Relaxed structures: HfZrO4

The amount of F in HfZrO4 was varied, by putting it in place of one O atom (site 4 of 4) in cells of 24 and 12 atoms. In each cell the atoms and the lattice relaxed.

F substituting for O (site 4 of 4) in HfZrO4 (Pc), 6.25% F, relaxed in PBE (VASP):
24
Lattice="4.2592 0.0156 5.2375 -5.1765 5.1984 0.0418 -5.2158 -5.2374 0.0431" pbc="T T T"
O -7.449 1.285 0.148
O -2.317 1.309 0.132
F -0.475 -0.899 0.835
O -5.704 -0.943 0.851
Zr -3.981 0.209 1.136
Zr -9.052 0.276 1.138
Hf -1.8 -2.454 1.598
Hf -1.714 2.814 1.566
O -5.211 -3.521 1.885
O -5.194 1.73 1.851
O -3.306 3.982 2.547
O -3.334 -1.289 2.563
O -2.796 -3.922 2.761
O -2.826 1.262 2.772
O -0.967 -1.7 3.401
O -0.994 3.494 3.49
Zr -4.486 -2.846 3.799
Zr -4.419 2.379 3.778
Hf 2.967 -0.172 4.08
Hf -2.192 -0.252 4.195
O -5.655 0.834 4.512
O -0.44 0.833 4.461
O -3.793 -1.362 5.202
O 1.539 -1.326 5.168

F substituting for O (site 4 of 4) in HfZrO4 (Pc), 12.5% F, spin-polarized, relaxed in PBE (VASP) (doubtful):
12
Lattice="5.2579 0.0497 -0.0778 0.0504 5.219 0.0189 -0.9841 0.0103 5.2763" pbc="T T T"
O 3.028 1.289 0.049
F 4.85 4.301 0.749
Zr 1.31 0.377 1.027
Hf 3.432 2.79 1.548
O -0.083 1.681 1.886
O 1.911 4.039 2.507
O 2.398 1.365 2.708
O 4.273 3.586 3.37
Zr 0.722 2.429 3.777
Hf 3.019 5.059 4.063
O -0.49 0.834 4.457
O 1.575 3.927 5.164
